Computed properties of Mg2Au3Ag4 (C2/m)

The starting structure is a calculated one from the Alexandria database (agm005654430).

We optimised the atoms and lattice with plane-wave r2SCAN in VASP, keeping the symmetry. For comparison we relaxed it with PBEsol (VASP), the machine-learned potential SevenNet-0 and MS-PBEl (VASP).

Computing times, on virtual CPUs of a shared Intel Xeon server
Method | k-points | One run
r2SCAN (VASP) | 9×9×4 | not given
r2SCAN (GPAW) | 9×9×4 | 5.3 min on 8 CPUs
PBEsol (VASP) | 9×9×4 | not given
revTPSS (VASP) | 9×9×4 | not given
MS-PBEl (VASP) | 9×9×4 | not given
HSE06 (VASP) | 8×8×4 | not given
SevenNet-0 | n/a | under 1 s on 1 CPU
One run is the wall time to compute the 9-atom cell from scratch, at fixed geometry with those k-points, plus any analysis of its bands, orbitals and charges, which differs between methods. HSE06 (VASP) takes its exact exchange from every second k-point along each axis.

MS-PBEl is a meta-GGA “made simple”, meant for molecules on metals. The density of states is a broadened average over interpolated bands, and can be 20% or more from the value at the Fermi level itself.

Method | Formation energy (eV/atom) | Volume per atom (Å³) | Bulk modulus (GPa) | Density of states at E_F (states/eV per atom)
r2SCAN | −0.275 | 17.34 | n/a | 0.23
PBEsol | −0.289 | 16.87 | n/a | 0.24
SevenNet-0 | −0.280 | 18.05 | 88 | n/a
MS-PBEl | −0.316 | 17.16 | n/a | 0.24

It has no band gap in r2SCAN. It has none in HSE06 either.

At 0 K, SevenNet-0 finds no imaginary vibration in a supercell of 72 atoms.

data_Mg2Au3Ag4
_symmetry_space_group_name_H-M 'C2/m'
_symmetry_Int_Tables_number 12
_cell_length_a 9.399
_cell_length_b 4.093
_cell_length_c 8.667
_cell_angle_alpha 90
_cell_angle_beta 110.6
_cell_angle_gamma 90
loop_
_atom_site_label
_atom_site_fract_x
_atom_site_fract_y
_atom_site_fract_z
Mg1 0.6669 0 0.2275
Ag1 0.0026 0 0.6682
Ag2 0.3333 0 0.108
Au1 0 0 0
Au2 0.3304 0 0.4403